Relaxed structures: Ag2HgSnS2Se2

In Ag2HgSnS2Se2, a fraction x of the Hg atoms was replaced by Cd. Every composition used one cell of 24 atoms with 3 of these sites, and the atoms and the lattice relaxed.

Ag2HgSnS2Se2 (P1), relaxed in HSE06 (VASP):
24
Lattice="4.3087 -2.9301 5.3513 -2.5432 5.8476 5.2941 -6.8484 -8.7749 -0.0447" pbc="T T T"
Ag -4.181 -2.941 1.518
S -6.279 -7.484 2.067
Sn -1.395 -0.01 2.622
S -3.268 1.353 3.264
S -3.289 -4.428 3.372
Ag -5.388 -5.827 3.84
Ag 1.586 -2.964 3.805
Se -7.456 -4.284 4.455
Se -0.684 -1.566 4.622
Se -0.396 -7.409 4.792
Sn -2.782 -3.018 5.224
Hg -2.594 2.828 5.348
Hg -2.472 -8.806 5.382
Se -4.668 -7.325 5.937
Se 2.155 -4.356 6.02
Se -4.64 -1.502 5.955
Ag -6.756 -2.994 6.691
Ag 0.122 -0.064 6.79
S -2.058 -4.414 7.157
S -1.807 1.453 7.251
Sn -4.002 -5.835 7.875
Hg -3.602 -0.047 8.099
S -5.799 -4.41 8.59
Ag -0.986 -3.05 9.124

Ag2HgSnS2Se2 (P1), relaxed in PBEsol (VASP):
24
Lattice="4.1183 -2.9263 5.2624 -2.5311 5.8167 5.2738 -6.6683 -8.7577 0.0583" pbc="T T T"
Ag -4.084 -2.91 1.585
S -6.067 -7.434 2.128
Sn -1.374 0.003 2.621
S -3.291 -4.444 3.351
Ag 1.485 -2.946 3.737
Ag -5.277 -5.84 3.871
Se -7.271 -4.333 4.589
Se -0.636 -1.583 4.62
Se -0.375 -7.378 4.784
Sn -2.763 -3.031 5.234
Hg -2.465 -8.743 5.395
Hg -2.607 2.811 5.35
Se -4.685 -7.335 5.935
Se 1.954 -4.343 5.911
Se -4.659 -1.504 5.946
Ag 0.032 -0.108 6.707
Ag -6.648 -3.011 6.753
S -2.036 -4.448 7.183
S -1.823 1.402 7.232
Sn -4.014 -5.855 7.911
Hg -3.646 -0.077 8.066
S 0.842 -1.563 8.533
S -5.814 -4.393 8.628
Ag -1.053 -3.082 9.031

Ag2HgSnS2Se2 (P1), relaxed in r2SCAN (VASP):
24
Lattice="4.2543 -2.9231 5.3255 -2.5357 5.8448 5.2945 -6.8013 -8.7767 -0.0252" pbc="T T T"
Ag -4.105 -2.929 1.535
S -6.227 -7.497 2.089
Sn -1.419 0.012 2.645
Hg -1.028 -5.896 2.901
S -3.3 1.372 3.289
S -3.277 -4.44 3.368
Ag 1.642 -2.929 3.592
Ag -5.338 -5.826 3.777
Se -7.411 -4.329 4.492
Se -0.655 -1.637 4.57
Se -0.328 -7.466 4.823
Sn -2.793 -3.023 5.244
Hg -2.691 2.891 5.415
Hg -2.505 -8.654 5.505
Se 2.042 -4.249 5.947
Se -4.744 -7.284 5.958
Se -4.639 -1.488 5.981
Ag -6.728 -3.014 6.687
Ag 0.084 -0.175 6.697
S -2.046 -4.473 7.146
S -1.8 1.4 7.194
Sn -4.036 -5.817 7.928
S -5.777 -4.319 8.642
Ag -0.962 -3.154 9.031

Ag6CdHg2Sn3S6Se6 (P1), relaxed in PBEsol (VASP):
24
Lattice="4.1248 -2.9175 5.2581 -2.5293 5.8132 5.2729 -6.6697 -8.7427 0.0447" pbc="T T T"
Ag -4.074 -2.907 1.54
S -6.055 -7.411 2.107
Sn -1.359 0.01 2.617
Cd -1.228 -5.846 2.74
S -3.254 1.367 3.281
S -3.308 -4.416 3.351
Ag 1.503 -2.957 3.724
Ag -5.27 -5.858 3.882
Se -7.254 -4.324 4.582
Se -0.61 -1.582 4.613
Se -0.386 -7.318 4.716
Sn -2.738 -3.013 5.24
Hg -2.44 -8.699 5.376
Hg -2.572 2.801 5.371
Se -4.687 -7.343 5.942
Se 1.986 -4.333 5.907
Se -4.654 -1.492 5.916
Ag -6.64 -3.002 6.747
Ag 0.004 -0.123 6.718
S -2.023 -4.443 7.175
S -1.851 1.373 7.256
Sn -4.009 -5.844 7.902
S -5.803 -4.379 8.62
Ag -1.059 -3.034 9.003

Ag6CdHg2Sn3S6Se6 (P1), relaxed in r2SCAN (VASP):
24
Lattice="4.276 -2.9099 5.3277 -2.5346 5.8321 5.293 -6.8202 -8.7493 -0.0448" pbc="T T T"
Ag -4.133 -2.907 1.468
S -6.221 -7.462 2.066
Sn -1.391 0.009 2.636
Cd -1.243 -5.844 2.744
S -3.252 1.372 3.315
S -3.332 -4.392 3.353
Ag 1.667 -2.966 3.65
Ag -5.335 -5.882 3.835
Se -7.371 -4.289 4.472
Se -0.63 -1.621 4.585
Se -0.358 -7.332 4.706
Sn -2.773 -2.988 5.23
Hg -2.556 2.878 5.437
Hg -2.435 -8.62 5.468
Se -4.674 -1.476 5.906
Se -4.733 -7.325 5.977
Se 2.123 -4.278 5.967
Ag -6.737 -3.015 6.712
Ag 0.037 -0.188 6.769
S -2.046 -4.434 7.13
S -1.837 1.37 7.263
Sn -4.028 -5.806 7.9
S -5.775 -4.326 8.634
Ag -0.985 -3.029 8.986

Ag6Cd2HgSn3S6Se6 (P1), relaxed in PBEsol (VASP):
24
Lattice="4.1231 -2.9163 5.2529 -2.5261 5.8126 5.267 -6.6628 -8.7394 0.0412" pbc="T T T"
Ag -4.086 -2.923 1.571
S -6.062 -7.41 2.114
Sn -1.371 -0.005 2.615
S -3.26 -4.43 3.341
Ag 1.467 -2.934 3.724
Ag -5.265 -5.796 3.842
Se -7.278 -4.33 4.586
Se -0.628 -1.557 4.626
Se -0.423 -7.396 4.796
Sn -2.754 -3.018 5.224
Cd -2.634 2.807 5.272
Cd -2.499 -8.821 5.358
Se -4.634 -7.305 5.896
Se 1.963 -4.335 5.897
Se -4.631 -1.478 5.943
Ag -6.623 -2.974 6.724
Ag 0.047 -0.045 6.698
S -2.008 -4.425 7.178
S -1.832 1.446 7.181
Sn -3.974 -5.844 7.881
Hg -3.583 -0.068 8.077
S 0.846 -1.552 8.5
S -5.79 -4.388 8.587
Ag -1.066 -3.045 9.036

Ag6Cd2HgSn3S6Se6 (P1), relaxed in r2SCAN (VASP):
24
Lattice="4.2679 -2.9212 5.3198 -2.5341 5.8422 5.2816 -6.7999 -8.7618 -0.0386" pbc="T T T"
Ag -4.171 -2.938 1.572
S -6.235 -7.461 2.067
Sn -1.404 -0.022 2.622
S -3.227 -4.435 3.354
Ag 1.558 -2.931 3.72
Ag -5.331 -5.762 3.755
Se -7.421 -4.303 4.481
Se -0.66 -1.564 4.624
Se -0.395 -7.47 4.861
Sn -2.783 -3.015 5.219
Cd -2.667 2.846 5.256
Cd -2.528 -8.858 5.361
Se -4.649 -7.283 5.876
Se 2.076 -4.325 5.963
Se -4.61 -1.469 5.974
Ag -6.713 -2.943 6.666
Ag 0.117 -0.02 6.747
S -2.03 -4.418 7.16
S -1.813 1.491 7.168
Sn -3.984 -5.837 7.855
Hg -3.435 -0.077 8.174
S -5.785 -4.38 8.556
S 0.974 -1.562 8.555
Ag -0.992 -3.078 9.083

Ag2CdSnS2Se2 (P1), relaxed in HSE06 (VASP):
24
Lattice="4.3184 -2.9161 5.3418 -2.5418 5.8429 5.2918 -6.8411 -8.7441 -0.0693" pbc="T T T"
Ag -4.169 -2.952 1.445
S -6.257 -7.456 2.048
Sn -1.383 -0.015 2.627
Cd -1.16 -5.833 2.762
S -3.242 1.367 3.261
S -3.287 -4.382 3.366
Ag -5.37 -5.815 3.833
Ag 1.597 -2.988 3.771
Se -7.433 -4.264 4.446
Se -0.656 -1.552 4.628
Se -0.443 -7.368 4.734
Sn -2.759 -2.984 5.227
Cd -2.578 2.83 5.305
Cd -2.464 -8.846 5.351
Se -4.618 -7.304 5.919
Se -4.629 -1.468 5.924
Se 2.195 -4.34 6.013
Ag -6.724 -2.967 6.677
Ag 0.113 -0.01 6.802
S -2.027 -4.383 7.145
S -1.846 1.455 7.233
Sn -3.962 -5.811 7.848
S -5.768 -4.395 8.57
Ag -0.999 -2.952 9.107

Ag2CdSnS2Se2 (P1), relaxed in PBEsol (VASP):
24
Lattice="4.1272 -2.9113 5.2491 -2.5235 5.8087 5.2625 -6.6645 -8.7307 0.0338" pbc="T T T"
Ag -4.077 -2.923 1.521
S -6.046 -7.399 2.105
Sn -1.356 -0.001 2.613
Cd -1.188 -5.837 2.749
S -3.281 -4.403 3.34
S -3.254 1.368 3.259
Ag 1.477 -2.95 3.711
Ag -5.255 -5.823 3.864
Se -7.256 -4.324 4.583
Se -0.603 -1.557 4.623
Se -0.446 -7.341 4.726
Sn -2.729 -3.005 5.232
Cd -2.469 -8.802 5.347
Cd -2.597 2.801 5.289
Se -4.631 -7.325 5.909
Se 1.992 -4.33 5.894
Se -4.631 -1.472 5.907
Ag -6.608 -2.977 6.729
Ag 0.022 -0.056 6.714
S -1.995 -4.424 7.171
S -1.864 1.414 7.199
Sn -3.966 -5.844 7.875
S -5.78 -4.391 8.586
Ag -1.077 -2.994 9.007

Ag2CdSnS2Se2 (P1), relaxed in r2SCAN (VASP):
24
Lattice="4.2805 -2.9092 5.3185 -2.5281 5.8301 5.2762 -6.8146 -8.7439 -0.0532" pbc="T T T"
Ag -4.148 -2.929 1.473
S -6.215 -7.444 2.061
Sn -1.373 -0.022 2.622
Cd -1.181 -5.844 2.763
S -3.293 -4.387 3.349
S -3.246 1.36 3.261
Ag 1.605 -2.967 3.688
Ag -5.333 -5.823 3.817
Se -7.387 -4.286 4.479
Se -0.623 -1.574 4.62
Se -0.43 -7.359 4.74
Sn -2.752 -2.985 5.224
Cd -2.587 2.833 5.29
Cd -2.467 -8.814 5.362
Se -4.649 -7.317 5.913
Se -4.64 -1.461 5.901
Se 2.138 -4.313 5.96
Ag -6.701 -2.964 6.693
Ag 0.076 -0.051 6.789
S -2.012 -4.405 7.141
S -1.857 1.433 7.204
Sn -3.965 -5.828 7.85
S -5.762 -4.378 8.57
Ag -1.011 -2.969 9.027
